Relaxed structures: Cu2GaAlSe4

In Cu2GaAlSe4, every Al atom was replaced by Sc, V, In or Bi. Each began in the structure of Cu2GaAlSe4, and the atoms and the lattice relaxed within its symmetry.

Cu2GaVSe4 (I-4), held on the lattice of Cu2GaAlSe4, spin-polarized, relaxed in PBEsol (VASP):
{"group": "I-4", "cell": {"a": 5.57, "c": 11.053}, "sites": [["Cu", "2a", 0, 0, 0], ["Cu", "2d", 0, 0.5, 0.75], ["Ga", "2c", 0, 0.5, 0.25], ["Se", "8g", 0.2441, 0.7485, 0.876], ["V", "2b", 0, 0, 0.5]]}
